Computed properties of FeNiB (Cm)

The starting structure is that of Fe2B (I4/mcm), with 1/2 of the Fe replaced by Ni in one ordered arrangement.

PBE: plane-wave DFT (VASP), gave the structure
MACE-MPA-0: machine-learned potential, relaxed for itself
r2SCAN: meta-GGA DFT (VASP), at the PBE geometry

Computing times, on virtual CPUs of a shared server
Method | k-points | One run
PBE (VASP) | 8×8×4 | 2.6 min on 12 CPUs
r2SCAN (VASP) | 8×8×4 | 7.4 min on 16 CPUs
MACE-MPA-0 | n/a | under 1 s on 1 CPU
One run is the wall time to compute the 12-atom cell from scratch, at fixed geometry with those k-points, plus any analysis of its bands, orbitals and charges, which differs between methods.

The density of states is a broadened average over interpolated bands, and can be 20% or more from the value at the Fermi level itself. The spins were started parallel, and another order may lie lower.

Property | PBE | MACE-MPA-0 | r2SCAN
Formation energy (eV/atom) | −0.253 | −0.250 | n/a
Spin moment per atom (μB) | 0.73 | n/a | 0.88
Volume per atom (Å³) | 8.96 | 8.94 | n/a
Bulk modulus (GPa) | n/a | 227 | n/a
Density of states within 0.4 eV of E_F (states/eV per atom) | 0.76 | n/a | 0.53

It has no band gap in PBE, and the states at the Fermi level are mainly Fe d and Ni d.

At 0 K, MACE-MPA-0 finds no imaginary vibration in a supercell of 48 atoms.

{"space_group": "Cm (No. 8)", "abc_angstrom": [7.176, 4.23, 7.084], "angles": [90, 90.23, 90], "sites": [["B", "4b", 0.0007, 0.245, 0.0019], ["B", "4b", 0.0003, 0.258, 0.4976], ["Fe", "2a", 0.7537, 0, 0.4184], ["Fe", "2a", 0.7503, 0, 0.081], ["Fe", "2a", 0.2508, 0, 0.9203], ["Fe", "2a", 0.9157, 0, 0.7463], ["Ni", "2a", 0.0824, 0, 0.2525], ["Ni", "2a", 0.4187, 0, 0.2491], ["Ni", "2a", 0.5822, 0, 0.7499], ["Ni", "2a", 0.2444, 0, 0.5836]]}